Relaxed structures: InGa5P6

One point defect at a time was put into InGa5P6: In-on-P antisite (site 1 of 4); P vacancy (site 4 of 4); Ga vacancy (site 3 of 3). The perfect cell has 36 atoms. Its lattice was held, and the atoms relaxed.

InGa5P6 (Cm), relaxed in PBEsol:
{"group": "Cm", "cell": {"a": 6.748, "b": 11.693, "c": 6.748, "beta": 109.45}, "sites": [["Ga", "2a", 0.499, 0, 0.4998], ["Ga", "4b", 0.0004, 0.3341, 0], ["Ga", "4b", 0.4998, 0.3304, 0.5], ["In", "2a", 0.0006, 0, 0.9999], ["P", "2a", 0.1072, 0.5, 0.8691], ["P", "2a", 0.1289, 0, 0.3943], ["P", "4b", 0.1248, 0.3345, 0.3731], ["P", "4b", 0.132, 0.1764, 0.8704]]}

A neutral In-on-P antisite (site 1 of 4) in InGa5P6 (Cm), 36-atom cell, spin-polarized, relaxed in PBEsol:
36
Lattice="0.0008 -2.7542 -8.267 -8.267 -2.7542 0.0008 -0.0005 11.0183 -0.0005" pbc="T T T"
Ga -2.899 -0.15 -8.24
Ga -8.21 0.232 -8.21
Ga -5.466 2.8 -8.25
Ga -2.76 5.549 -8.219
P -6.968 -1.417 -6.968
P -4.054 1.437 -6.976
P -4.16 6.907 -6.869
P -1.483 -1.366 -6.831
P -6.818 4.068 -6.818
P -1.359 4.236 -6.816
Ga -0.025 -0.029 -5.557
Ga -2.709 2.748 -5.551
In -5.505 0.008 -5.505
Ga -8.25 2.8 -5.466
Ga -5.508 5.499 -5.508
Ga -2.771 8.248 -5.492
P -1.396 1.306 -4.196
P -4.204 4.016 -4.204
P -6.869 6.907 -4.16
P -1.279 6.993 -4.184
P -4.066 -1.451 -4.066
P -6.976 1.437 -4.054
Ga -8.24 -0.15 -2.899
Ga -2.756 -0.018 -2.756
Ga -8.219 5.549 -2.76
In -2.819 5.585 -2.819
Ga -5.492 8.248 -2.771
Ga -5.551 2.748 -2.709
P -6.831 -1.366 -1.483
P -4.196 1.306 -1.396
P -6.816 4.236 -1.359
P -1.444 9.562 -1.444
P -4.184 6.993 -1.279
In -1.217 4.022 -1.217
Ga -5.557 -0.029 -0.025
In -0.009 10.996 -0.009

A neutral P vacancy (site 4 of 4) in InGa5P6 (Cm), 36-atom cell, relaxed in PBEsol:
35
Lattice="0.0008 -2.7542 -8.267 -8.267 -2.7542 0.0008 -0.0005 11.0183 -0.0005" pbc="T T T"
In -8.248 5.468 -8.26
Ga -2.759 -0.031 -8.228
Ga -0.176 2.59 -8.077
P -4.118 1.457 -7.053
P -6.759 3.914 -6.977
P -6.907 -1.433 -6.899
P -1.381 4.176 -6.858
P -4.135 6.891 -6.881
P -1.421 -1.323 -6.813
Ga -5.508 5.432 -5.589
Ga -2.744 -2.744 -5.503
Ga -0.023 -0.007 -5.455
Ga -2.794 2.741 -5.55
Ga -8.202 2.784 -5.511
In -5.513 0.125 -5.439
P -4.213 4.06 -4.178
P -6.844 6.865 -4.167
P -1.223 7.004 -4.216
P -4.058 -1.412 -4.086
P -1.38 1.416 -4.124
P -6.931 1.594 -3.917
Ga -5.485 -2.75 -2.798
Ga -8.246 0.037 -2.752
Ga -2.746 0.014 -2.753
In -2.727 5.569 -2.824
Ga -8.153 5.52 -2.693
Ga -5.543 3.02 -2.46
P -6.821 -1.327 -1.474
P -4.117 1.404 -1.37
P -1.454 9.546 -1.445
P -1.353 4.063 -1.332
P -4.251 6.905 -1.344
Ga -5.645 5.229 -0.375
Ga -5.479 -0.002 -0.035
Ga -2.817 8.242 0

A neutral Ga vacancy (site 3 of 3) in InGa5P6 (Cm), 36-atom cell, relaxed in PBEsol:
35
Lattice="0.0008 -2.7542 -8.267 -8.267 -2.7542 0.0008 -0.0005 11.0183 -0.0005" pbc="T T T"
Ga -5.519 2.762 -8.257
Ga -8.244 -0.072 -8.238
Ga -2.795 5.556 -8.219
P -6.895 -1.61 -7.065
P -4.072 1.419 -6.978
P -1.366 4.129 -6.898
P -4.18 6.942 -6.904
P -1.471 -1.324 -6.813
P -6.828 4.099 -6.827
In -5.554 -0.076 -5.578
Ga -0.006 0.019 -5.518
Ga -2.736 2.745 -5.535
Ga 0.001 5.512 -5.537
Ga -5.492 5.554 -5.513
Ga -2.782 8.22 -5.528
P -4.204 4.037 -4.194
P -1.295 6.943 -4.203
P -4.062 -1.452 -4.082
P -6.984 1.42 -4.09
P -1.375 1.389 -4.115
P -6.878 6.931 -4.109
Ga -8.232 5.518 -2.762
In -2.776 5.518 -2.752
Ga -5.541 -2.656 -2.701
Ga -8.242 -0.025 -2.719
Ga -2.773 0.002 -2.746
Ga -5.536 2.7 -2.719
P -4.202 1.281 -1.366
P -6.896 4.117 -1.354
P -1.416 9.591 -1.43
P -6.66 -1.077 -1.331
P -1.342 4.04 -1.319
P -4.226 6.982 -1.302
In -8.191 -2.642 -0.048
Ga -2.81 2.687 -0.027
